Relaxed structures: MnFe

Films of MnFe with (11-20) faces were cut to different thicknesses. Each has the bulk's composition, and bare surfaces. The in-plane lattice was held at the bulk's, and all atoms relaxed.

MnFe (P-6m2), relaxed in PBEsol:
{"group": "P-6m2", "cell": {"a": 2.443, "c": 3.885}, "sites": [["Fe", "1d", "1/3", "2/3", 0.5], ["Mn", "1a", 0, 0, 0]]}

The (11-20) surface of MnFe (P-6m2), 4.9 Å film, spin-polarized, relaxed in PBEsol (doubtful):
8
Lattice="3.8847 0 0 0 4.2318 0 0 0 16.6641" pbc="T T F"
Fe 1.942 0.65 6.536
Mn 0 2.179 6.499
Mn 0 0.01 7.655
Fe 1.942 2.803 7.721
Fe 1.942 0.688 8.943
Mn 0 2.126 9.009
Fe 1.942 2.766 10.128
Mn 0 0.063 10.165

The (11-20) surface of MnFe (P-6m2), 6.1 Å film, spin-polarized, relaxed in PBEsol (doubtful):
10
Lattice="3.8847 0 0 0 4.2318 0 0 0 17.8855" pbc="T T F"
Fe 1.942 0.615 6.541
Mn 0 2.229 6.457
Mn 0 0.039 7.716
Fe 1.942 2.767 7.743
Fe 1.942 0.676 8.943
Mn 0 2.129 8.943
Fe 1.942 2.767 10.142
Mn 0 0.039 10.169
Fe 1.942 0.615 11.345
Mn 0 2.229 11.428

The (11-20) surface of MnFe (P-6m2), 7.3 Å film, spin-polarized, relaxed in PBEsol (doubtful):
12
Lattice="3.8847 0 0 0 4.2318 0 0 0 19.1069" pbc="T T F"
Mn 0 2.231 6.429
Fe 1.942 0.617 6.554
Mn 0 0.038 7.724
Fe 1.942 2.775 7.737
Fe 1.942 0.691 8.947
Mn 0 2.112 8.922
Fe 1.942 2.807 10.159
Mn 0 4.228 10.185
Fe 1.942 0.659 11.37
Mn 0 2.154 11.383
Fe 1.942 2.733 12.553
Mn 0 0.115 12.678

The (11-20) surface of MnFe (P-6m2), 8.5 Å film, spin-polarized, relaxed in PBEsol (doubtful):
14
Lattice="3.8847 0 0 0 4.2318 0 0 0 20.3282" pbc="T T F"
Mn 0 2.238 6.428
Fe 1.942 0.619 6.554
Mn 0 0.032 7.725
Fe 1.942 2.772 7.739
Mn 0 2.116 8.948
Fe 1.942 0.704 8.955
Fe 1.942 2.803 10.164
Mn 0 4.217 10.164
Fe 1.942 0.704 11.373
Mn 0 2.116 11.381
Mn 0 0.032 12.603
Fe 1.942 2.772 12.589
Fe 1.942 0.619 13.774
Mn 0 2.238 13.901
